Relaxed structures: FeTaS4

In FeTaS4, every S atom was replaced by Se or Te. Each began in the structure of FeTaS4, and the atoms and the lattice relaxed within its symmetry.

FeTaSe4 (P-6m2), held on the lattice of FeTaS4, spin-polarized, relaxed in rev-vdW-DF2 (VASP):
{"group": "P-6m2", "cell": {"a": 3.246, "c": 11.647}, "sites": [["Fe", "1b", 0, 0, 0.5], ["Se", "2g", 0, 0, 0.1489], ["Se", "2h", "1/3", "2/3", 0.3739], ["Ta", "1c", "1/3", "2/3", 0]]}
